Relaxed structures: Cu6SeS5

Shear strain was applied to Cu6SeS5 between [0001] and [1-100]. The strain is the decrease of the right angle between them, in hundredths of a radian. Only the atoms relaxed in the strained cells.

Cu6SeS5 (P3m1), +1.5% shear strain between [0001] and [1-100], relaxed in PBEsol (VASP):
{"group": "Cm", "cell": {"a": 6.519, "b": 3.764, "c": 16.407, "beta": 90.86}, "sites": [["Cu", "2a", 0.1612, 0.5, 0.8797], ["Cu", "2a", 0.1664, 0.5, 0.2513], ["Cu", "2a", 0.1699, 0.5, 0.6018], ["Cu", "2a", 0.328, 0, 0.3937], ["Cu", "2a", 0.336, 0, 0.763], ["Cu", "2a", 0.3386, 0, 0.1119], ["S", "2a", 0.0017, 0, 0.5631], ["S", "2a", 0.0035, 0, 0.0714], ["S", "2a", 0.1686, 0.5, 0.7418], ["S", "2a", 0.3331, 0, 0.2532], ["S", "2a", 0.4964, 0.5, 0.435], ["Se", "2a", 0.4966, 0.5, 0.9341]]}

Cu6SeS5 (P3m1), +3% shear strain between [0001] and [1-100], relaxed in PBEsol (VASP):
{"group": "Cm", "cell": {"a": 6.519, "b": 3.764, "c": 16.409, "beta": 91.72}, "sites": [["Cu", "2a", 0.1578, 0.5, 0.8798], ["Cu", "2a", 0.1647, 0.5, 0.2518], ["Cu", "2a", 0.1705, 0.5, 0.6019], ["Cu", "2a", 0.3229, 0, 0.3935], ["Cu", "2a", 0.3404, 0, 0.7625], ["Cu", "2a", 0.344, 0, 0.1119], ["S", "2a", 0.0014, 0, 0.563], ["S", "2a", 0.0073, 0, 0.0715], ["S", "2a", 0.1722, 0.5, 0.742], ["S", "2a", 0.3315, 0, 0.253], ["S", "2a", 0.4926, 0.5, 0.4349], ["Se", "2a", 0.4949, 0.5, 0.9341]]}

Cu6SeS5 (P3m1), +4.5% shear strain between [0001] and [1-100], relaxed in PBEsol (VASP):
{"group": "Cm", "cell": {"a": 6.52, "b": 3.764, "c": 16.411, "beta": 92.58}, "sites": [["Cu", "2a", 0.1521, 0.5, 0.879], ["Cu", "2a", 0.1609, 0.5, 0.6004], ["Cu", "2a", 0.2128, 0.5, 0.2667], ["Cu", "2a", 0.2987, 0, 0.3896], ["Cu", "2a", 0.3375, 0, 0.1113], ["Cu", "2a", 0.3379, 0, 0.7616], ["S", "2a", 0.0015, 0, 0.0712], ["S", "2a", 0.1688, 0.5, 0.741], ["S", "2a", 0.3769, 0, 0.2512], ["S", "2a", 0.4715, 0.5, 0.4329], ["S", "2a", 0.4906, 0.5, 0.5615], ["Se", "2a", 0.4909, 0.5, 0.9337]]}
